Relaxed structures: Cd5S4Se

Biaxial strain was applied to Cd5S4Se in the (0001) plane. Positive strain is tensile. Indices refer to the conventional cell of the ordered crystal (R3m). On the cubic axes of the simpler crystal in which S and Se aren't told apart, (0001) is of the type {111}. The atoms and the rest of the lattice relaxed, so that the only stress is the imposed one.

Cd5S4Se (R3m), -1% biaxial strain in the (0001) plane, relaxed in r2SCAN (VASP):
{"group": "R3m", "cell": {"a": 4.153, "c": 51.892}, "sites": [["Cd", "3a", 0, 0, 0.0013], ["Cd", "3a", 0, 0, 0.1981], ["Cd", "3a", 0, 0, 0.4002], ["Cd", "3a", 0, 0, 0.6025], ["Cd", "3a", 0, 0, 0.7992], ["S", "3a", 0, 0, 0.0503], ["S", "3a", 0, 0, 0.4493], ["S", "3a", 0, 0, 0.6514], ["S", "3a", 0, 0, 0.8482], ["Se", "3a", 0, 0, 0.2491]]}

Cd5S4Se (R3m), -1% biaxial strain in the (0001) plane, relaxed in PBEsol (VASP):
{"group": "Cm", "cell": {"a": 7.131, "b": 4.118, "c": 17.316, "beta": 97.89}, "sites": [["Cd", "2a", 0.0997, 0.5, 0.7992], ["Cd", "2a", 0.2008, 0, 0.6025], ["Cd", "2a", 0.3019, 0.5, 0.4058], ["Cd", "2a", 0.3974, 0, 0.192], ["Cd", "2a", 0.4986, 0.5, 0.9959], ["S", "2a", 0.0507, 0.5, 0.6522], ["S", "2a", 0.1518, 0, 0.4554], ["S", "2a", 0.3485, 0, 0.0455], ["S", "2a", 0.4496, 0.5, 0.8488], ["Se", "2a", 0.251, 0.5, 0.2526]]}

Cd5S4Se (R3m), -0.5% biaxial strain in the (0001) plane, relaxed in r2SCAN (VASP):
{"group": "Cm", "cell": {"a": 7.229, "b": 4.173, "c": 17.387, "beta": 97.97}, "sites": [["Cd", "2a", 0.0012, 0, 0.0036], ["Cd", "2a", 0.1023, 0.5, 0.8073], ["Cd", "2a", 0.198, 0, 0.594], ["Cd", "2a", 0.2991, 0.5, 0.3972], ["Cd", "2a", 0.4002, 0, 0.2004], ["S", "2a", 0.0505, 0, 0.1515], ["S", "2a", 0.1516, 0.5, 0.9547], ["S", "2a", 0.3484, 0.5, 0.5451], ["S", "2a", 0.4495, 0, 0.3483], ["Se", "2a", 0.2492, 0, 0.7479]]}

Cd5S4Se (R3m), -0.5% biaxial strain in the (0001) plane, relaxed in PBEsol (VASP):
{"group": "Cm", "cell": {"a": 7.167, "b": 4.138, "c": 17.241, "beta": 97.96}, "sites": [["Cd", "2a", 0.0013, 0, 0.0037], ["Cd", "2a", 0.1024, 0.5, 0.8075], ["Cd", "2a", 0.1979, 0, 0.5938], ["Cd", "2a", 0.2991, 0.5, 0.3971], ["Cd", "2a", 0.4002, 0, 0.2004], ["S", "2a", 0.0506, 0, 0.1516], ["S", "2a", 0.1517, 0.5, 0.9549], ["S", "2a", 0.3483, 0.5, 0.545], ["S", "2a", 0.4495, 0, 0.3483], ["Se", "2a", 0.2491, 0, 0.7478]]}

Cd5S4Se (R3m), +0.5% biaxial strain in the (0001) plane, relaxed in r2SCAN (VASP):
{"group": "Cm", "cell": {"a": 7.301, "b": 4.215, "c": 17.235, "beta": 98.12}, "sites": [["Cd", "2a", 0.0009, 0, 0.0028], ["Cd", "2a", 0.1021, 0.5, 0.8064], ["Cd", "2a", 0.1977, 0, 0.5931], ["Cd", "2a", 0.2988, 0.5, 0.3963], ["Cd", "2a", 0.3999, 0, 0.1996], ["S", "2a", 0.0508, 0, 0.1524], ["S", "2a", 0.1518, 0.5, 0.9556], ["S", "2a", 0.3486, 0.5, 0.5459], ["S", "2a", 0.4498, 0, 0.3491], ["Se", "2a", 0.2495, 0, 0.7488]]}

Cd5S4Se (R3m), +0.5% biaxial strain in the (0001) plane, relaxed in PBEsol (VASP):
{"group": "Cm", "cell": {"a": 7.239, "b": 4.18, "c": 17.09, "beta": 98.11}, "sites": [["Cd", "2a", 0.1, 0.5, 0.8005], ["Cd", "2a", 0.2013, 0, 0.6038], ["Cd", "2a", 0.3025, 0.5, 0.4071], ["Cd", "2a", 0.3979, 0, 0.1933], ["Cd", "2a", 0.499, 0.5, 0.9971], ["S", "2a", 0.0503, 0.5, 0.6509], ["S", "2a", 0.1515, 0, 0.4542], ["S", "2a", 0.348, 0, 0.0442], ["S", "2a", 0.449, 0.5, 0.8476], ["Se", "2a", 0.2506, 0.5, 0.2513]]}

Cd5S4Se (R3m), +1% biaxial strain in the (0001) plane, relaxed in r2SCAN (VASP):
{"group": "R3m", "cell": {"a": 4.236, "c": 50.957}, "sites": [["Cd", "3a", 0, 0, 0.0008], ["Cd", "3a", 0, 0, 0.1975], ["Cd", "3a", 0, 0, 0.3997], ["Cd", "3a", 0, 0, 0.602], ["Cd", "3a", 0, 0, 0.7986], ["S", "3a", 0, 0, 0.0509], ["S", "3a", 0, 0, 0.4498], ["S", "3a", 0, 0, 0.652], ["S", "3a", 0, 0, 0.8487], ["Se", "3a", 0, 0, 0.2497]]}

Cd5S4Se (R3m), +1% biaxial strain in the (0001) plane, relaxed in PBEsol (VASP):
{"group": "Cm", "cell": {"a": 7.275, "b": 4.201, "c": 17.016, "beta": 98.19}, "sites": [["Cd", "2a", 0.1001, 0.5, 0.8009], ["Cd", "2a", 0.2014, 0, 0.6042], ["Cd", "2a", 0.3026, 0.5, 0.4075], ["Cd", "2a", 0.398, 0, 0.1937], ["Cd", "2a", 0.4991, 0.5, 0.9975], ["S", "2a", 0.0502, 0.5, 0.6505], ["S", "2a", 0.1514, 0, 0.4538], ["S", "2a", 0.3478, 0, 0.0438], ["S", "2a", 0.4489, 0.5, 0.8472], ["Se", "2a", 0.2504, 0.5, 0.2509]]}

Cd5S4Se (R3m), +1% biaxial strain in the (0001) plane, other dimensions held, relaxed in r2SCAN (VASP):
{"group": "Cm", "cell": {"a": 7.338, "b": 4.236, "c": 17.314, "beta": 98.12}, "sites": [["Cd", "2a", 0.0009, 0, 0.0028], ["Cd", "2a", 0.1021, 0.5, 0.8064], ["Cd", "2a", 0.1977, 0, 0.5932], ["Cd", "2a", 0.2988, 0.5, 0.3963], ["Cd", "2a", 0.3999, 0, 0.1996], ["S", "2a", 0.0508, 0, 0.1523], ["S", "2a", 0.1519, 0.5, 0.9556], ["S", "2a", 0.3486, 0.5, 0.5459], ["S", "2a", 0.4497, 0, 0.3491], ["Se", "2a", 0.2496, 0, 0.7489]]}

Cd5S4Se (R3m), +1% biaxial strain in the (0001) plane, other dimensions held, relaxed in PBEsol (VASP):
{"group": "Cm", "cell": {"a": 7.275, "b": 4.201, "c": 17.169, "beta": 98.12}, "sites": [["Cd", "2a", 0.1, 0.5, 0.8004], ["Cd", "2a", 0.2013, 0, 0.6038], ["Cd", "2a", 0.3025, 0.5, 0.407], ["Cd", "2a", 0.3979, 0, 0.1934], ["Cd", "2a", 0.4989, 0.5, 0.9972], ["S", "2a", 0.0503, 0.5, 0.6509], ["S", "2a", 0.1515, 0, 0.4542], ["S", "2a", 0.348, 0, 0.0443], ["S", "2a", 0.4491, 0.5, 0.8476], ["Se", "2a", 0.2505, 0.5, 0.2512]]}
